Orthorhombic Na2AuCoO4 from first principles

The starting structure is a calculated one from the Open Quantum Materials Database.

Method
The geometry is from r2SCAN (our DFT code, 500 eV cutoff) under symmetry constraints. Single-point runs followed with the hybrid HSE06 (our DFT code). Values from PBEsol (our DFT code) follow a separate relaxation.

Computing times, on virtual CPUs of a shared AMD EPYC server
Method | k-points | One run
r2SCAN (our DFT code) | 4×7×7 | 2 min on 1 CPU
r2SCAN (VASP) | 4×7×7 | not given
PBEsol (our DFT code) | 4×7×7 | 70 s on 1 CPU
r2SCAN+rVV10 (our DFT code) | 4×7×7 | 44 s on 1 CPU
HISS (our DFT code) | 2×4×4 | 90 s on 1 CPU
HSE06 (our DFT code) | 2×4×4 | 76 s on 1 CPU
One run is the wall time to compute the 8-atom cell from scratch, at fixed geometry with those k-points, plus any analysis of its bands, orbitals and charges, which differs between methods.

Bulk Na2AuCoO4 was computed with parallel spins. At its relaxed geometry under PBEsol, the lower of two antiparallel starts ends about 15 meV per magnetic atom lower, so the moment, gap and stability given are not the ground state's.

Structure
The crystal is orthorhombic (Amm2). Its primitive cell in JSON:
{"lattice_angstrom": [[5.664, 0.0, 0.0], [0.0, 1.7737, 5.5153], [0.0, -1.7737, 5.5153]], "species": ["O", "O", "O", "O", "Na", "Na", "Co", "Au"], "fractional": [[0.225, 0.4023, 0.4023], [0.775, 0.4023, 0.4023], [0.2361, 0.1706, 0.1706], [0.7639, 0.1706, 0.1706], [0.0, 0.0009, 0.0009], [0.5, 0.5693, 0.5693], [0.0, 0.2838, 0.2838], [0.5, 0.2894, 0.2894]]}

Stability
At 0 K, PBEsol finds no imaginary vibration at the zone centre.

Properties
Property | r2SCAN | HSE06 | PBEsol
Band gap (eV) | 1.17 | 3.11 | 0.12
Formation energy (eV/atom) | −1.157 | n/a | −1.002
Spin moment per atom (μB) | 0.25 | 0.25 | 0.25
Volume per atom (Å³) | 13.85 | n/a | 14.03

In r2SCAN the valence edge is mainly Co d and O p; the conduction edge is mainly Co d. Local-orbital PBEsol+U in the program SIESTA disagrees on the spin moment per atom, giving 0.50 μB. PBEsol+DMFT in the program w2dynamics has no result, as its self-consistent loop didn't settle.